Computed properties of TiTaB2 (P4/mmm)

TiTaB2 was built from TiTaC2 (P4/mmm; itself made from TaC by substitution) by replacing C by B.

How was it computed?
The geometry is from PBEsol (420 eV cutoff) under symmetry constraints. Values from the machine-learned potential MACE-MPA-0 follow a separate relaxation.

Computing times, on virtual CPUs of a shared Intel Xeon (Granite Rapids) server
Method | k-points | Work | Runs | Total CPU time
PBEsol | 10×10×7 or 12×12×8 | 5 cells of 4 atoms, relaxed, some with phonons, elastic constants, plasma energy and resistivity | 116 | 9.1 h
MACE-MPA-0 | n/a | 5 cells of 4 atoms, relaxed, some with phonons and elastic constants | 91 | 0.6 min
This crystal was computed as one of a series. A total includes any relaxation, mostly from another method's geometry, and further runs for band edges, spin states, other properties or references, whose cells and meshes can differ.

The plasma energy is the unscreened one, from the bands' slopes on the Fermi surface, which was sampled on a fine grid of its own, and not on the k-mesh. It is not the plasmon's energy, which is shifted by transitions between bands. Among metals that have been measured, Drude fits to optical data mostly come within 10% of such values for simple and noble metals. They are up to about 40% lower for transition metals and their compounds, and lower still for strongly correlated ones. The mean over directions is a root mean square. Spin-orbit coupling can matter with Ta: in tests on metals with 5d elements, it lowered the plasma energy by 5% typically and 17% at most. The resistivity is only the part that phonons cause in a perfect, ordered crystal, by the Boltzmann equation with harmonic phonons and no thermal expansion. In tests, half of 39 compounds measured 1.2 to 2 times PBEsol's, in part from their defects. A third measured more, carbides often several times as much, and a few somewhat less. Spin-orbit coupling is left out, and can matter with Ta: in tests with Ta, W, Re, Ir and Pt, leaving it out put the resistivity 4 to 36% low. The mean over directions is the inverse of the mean conductivity, and is near a polycrystal's value.

Where are the atoms?
Tetragonal, P4/mmm (No. 123), with a = 3.201 Å, c = 4.523 Å
B 1b (0, 0, 1/2), 1c (1/2, 1/2, 0)
Ti 1d (1/2, 1/2, 1/2)
Ta 1a (0, 0, 0)

What does the calculation predict?
Property | PBEsol | MACE-MPA-0
Formation energy (eV/atom) | −0.558 | −0.550
Volume per atom (Å³) | 11.59 | 11.84
Resistivity from phonons at 300 K (mean over directions), in μΩ cm | 6.2 | n/a
Drude plasma energy (mean over directions), in eV | 6.33 | n/a

It has no band gap in PBEsol, and the states at the Fermi level are mainly B p, Ti d and Ta d.

What has been measured?
A sample of this composition has been made, with a cell that fits Pnma (Talmy et al., 2021).

What is known of its stability?
At 0 K, PBEsol finds no imaginary vibration in a supercell of 108 atoms.